Crystal record: AsSb3Se3Te3 (Cm)

AsSb3Se3Te3 was derived from BiSb3Se3Te3 (Cm; itself made from Sb2Te3 by substitution) by replacing Bi by As.

We optimised the atoms and lattice with plane-wave PBE+D3(BJ) in VASP, keeping the symmetry.

Computing times, on virtual CPUs of a shared server
Method | k-points | One run
PBE+D3(BJ) (VASP) | 8×8×4 | 3.2 min on 4 CPUs
One run is the wall time to compute the 10-atom cell from scratch, at fixed geometry with those k-points, plus any analysis of its bands, orbitals and charges, which differs between methods.

A machine-learned potential finds that this structure, once disturbed, distorts and gains at least 48 meV per atom. Spin-orbit coupling is left out of the properties listed below, though the crystal holds Te.

data_AsSb3Se3Te3
_symmetry_space_group_name_H-M 'Cm'
_symmetry_Int_Tables_number 8
_cell_length_a 14.356
_cell_length_b 4.033
_cell_length_c 9.827
_cell_angle_alpha 90
_cell_angle_beta 93.39
_cell_angle_gamma 90
loop_
_atom_site_label
_atom_site_fract_x
_atom_site_fract_y
_atom_site_fract_z
Se1 0.1859 0 0.6584
Se2 0.5576 0 0.3333
Se3 0.3648 0 0.0182
Sb1 0.0253 0 0.7824
Sb2 0.7791 0 0.8212
Sb3 0.2279 0 0.1879
Te1 0.827 0 0.3703
Te2 0.4312 0 0.6145
Te3 0.6262 0 0.9963
As1 0.975 0 0.2175

Property | PBE+D3(BJ)
Band gap (eV) | 0.09
Formation energy (eV/atom) | −0.090
Volume per atom (Å³) | 28.40